Relaxed structures: GeSi7

One point defect at a time was put into GeSi7: Si vacancy (site 1 of 3); Si vacancy (site 3 of 3); Ge vacancy. The perfect cell has 32 atoms. Its lattice was held, and the atoms relaxed.

A neutral Si vacancy (site 1 of 3) in GeSi7 (I-42m), 32-atom cell, relaxed in r2SCAN (VASP):
{"group": "I-4m2", "cell": {"a": 7.729, "c": 21.86}, "sites": [["Ge", "4e", 0, 0, 0.2486], ["Ge", "4f", 0, 0.5, 0.502], ["Si", "2a", 0, 0, 0], ["Si", "2c", 0, 0.5, 0.25], ["Si", "2d", 0, 0.5, 0.75], ["Si", "8i", 0, 0.2398, 0.4422], ["Si", "8i", 0, 0.2457, 0.9361], ["Si", "8i", 0, 0.252, 0.6868], ["Si", "8i", 0, 0.2564, 0.1854], ["Si", "16j", 0.2452, 0.2479, 0.3768]]}

A neutral Si vacancy (site 1 of 3) in GeSi7 (I-42m), 32-atom cell, relaxed in PBE (GPAW):
{"group": "I-4m2", "cell": {"a": 7.79, "c": 22.032}, "sites": [["Ge", "4e", 0, 0, 0.2522], ["Ge", "4f", 0, 0.5, 0.0014], ["Si", "2b", 0, 0, 0.5], ["Si", "2c", 0, 0.5, 0.25], ["Si", "2d", 0, 0.5, 0.75], ["Si", "8i", 0, 0.2327, 0.9437], ["Si", "8i", 0, 0.2455, 0.436], ["Si", "8i", 0, 0.2524, 0.1868], ["Si", "8i", 0, 0.2583, 0.6846], ["Si", "16j", 0.2441, 0.2469, 0.8773]]}

A neutral Si vacancy (site 3 of 3) in GeSi7 (I-42m), 32-atom cell, relaxed in r2SCAN (VASP):
{"group": "I-4", "cell": {"a": 7.729, "c": 21.86}, "sites": [["Ge", "8g", 0.2455, 0.2514, 0.6266], ["Si", "2a", 0, 0, 0], ["Si", "2b", 0, 0, 0.5], ["Si", "2c", 0, 0.5, 0.25], ["Si", "4e", 0, 0, 0.2476], ["Si", "4f", 0, 0.5, 0.0009], ["Si", "8g", 0.003, 0.7469, 0.6931], ["Si", "8g", 0.0034, 0.7489, 0.1874], ["Si", "8g", 0.0037, 0.2476, 0.4371], ["Si", "8g", 0.0038, 0.2513, 0.9379], ["Si", "8g", 0.2451, 0.7487, 0.6269]]}

A neutral Si vacancy (site 3 of 3) in GeSi7 (I-42m), 32-atom cell, relaxed in PBE (GPAW):
{"group": "I-4", "cell": {"a": 7.79, "c": 22.032}, "sites": [["Ge", "8g", 0.2442, 0.2525, 0.6271], ["Si", "2a", 0, 0, 0], ["Si", "2b", 0, 0, 0.5], ["Si", "2c", 0, 0.5, 0.25], ["Si", "4e", 0, 0, 0.2481], ["Si", "4f", 0, 0.5, 0.0016], ["Si", "8g", 0.0039, 0.7413, 0.695], ["Si", "8g", 0.0042, 0.7494, 0.1875], ["Si", "8g", 0.0045, 0.2467, 0.4366], ["Si", "8g", 0.0047, 0.2517, 0.9382], ["Si", "8g", 0.2439, 0.7478, 0.6273]]}

A neutral Ge vacancy in GeSi7 (I-42m), 32-atom cell, relaxed in PBE (GPAW):
{"group": "I-4m2", "cell": {"a": 7.79, "c": 22.032}, "sites": [["Ge", "2a", 0, 0, 0], ["Ge", "2c", 0, 0.5, 0.25], ["Ge", "2d", 0, 0.5, 0.75], ["Si", "4e", 0, 0, 0.2493], ["Si", "4f", 0, 0.5, 0.5029], ["Si", "8i", 0, 0.2443, 0.6864], ["Si", "8i", 0, 0.248, 0.1858], ["Si", "8i", 0, 0.2519, 0.4413], ["Si", "8i", 0, 0.2528, 0.9357], ["Si", "16j", 0.2455, 0.249, 0.3766]]}
